NaLiIr2O4 (P2/m)

This crystal was built from NaLiCo2O4 (P2/m; itself made from LiCoO2 by substitution) by replacing Co by Ir.

How was it computed?
The geometry is from PBE (VASP, 520 eV cutoff) under symmetry constraints. Single-point runs followed with r2SCAN (GPAW). Values from the machine-learned potential MACE-MPA-0 follow a separate relaxation.

Computing times, on virtual CPUs of a shared server
Method | k-points | One run
PBE (VASP) | 8×13×7 | not given
r2SCAN (GPAW) | 8×13×7 | 16 min on 8 CPUs
MACE-MPA-0 | n/a | under 1 s on 1 CPU
One run is the wall time to compute the 8-atom cell from scratch, at fixed geometry with those k-points, plus any analysis of its bands, orbitals and charges, which differs between methods.

Spin-orbit coupling is left out of the properties listed below, though the crystal holds Ir.

Where are the atoms?
The crystal is monoclinic (P2/m). Its primitive cell in JSON:
{"lattice_angstrom": [[5.6028, 0.0, -0.0025], [0.0, 3.2327, 0.0], [-1.8702, 0.0, 4.835]], "species": ["Li", "O", "O", "O", "O", "Na", "Ir", "Ir"], "fractional": [[0.0, 0.0, 0.0], [0.2298, 0.0, 0.6976], [0.7702, 0.0, 0.3024], [0.7371, 0.5, 0.7014], [0.2629, 0.5, 0.2986], [0.5, 0.5, 0.0], [0.5, 0.0, 0.5], [0.0, 0.5, 0.5]]}

Na has 6 O at 2.38 Å; Li has 6 O at 2.35 to 2.36 Å; Ir has 6 O at 2.09 to 2.11 Å.

What does the calculation predict?
Property | Method and value
Band gap (eV) | PBE gives 1.30, r2SCAN gives 1.74
Formation energy (eV/atom) | PBE gives −0.982
Volume per atom (Å³) | PBE gives 10.94, MACE-MPA-0 gives 10.89
Bulk modulus (GPa) | MACE-MPA-0 gives 111

In PBE the gap is indirect; the valence edge is mainly Ir d and O p.

What is known of its stability?
At 0 K, MACE-MPA-0 finds no imaginary vibration in a supercell of 32 atoms.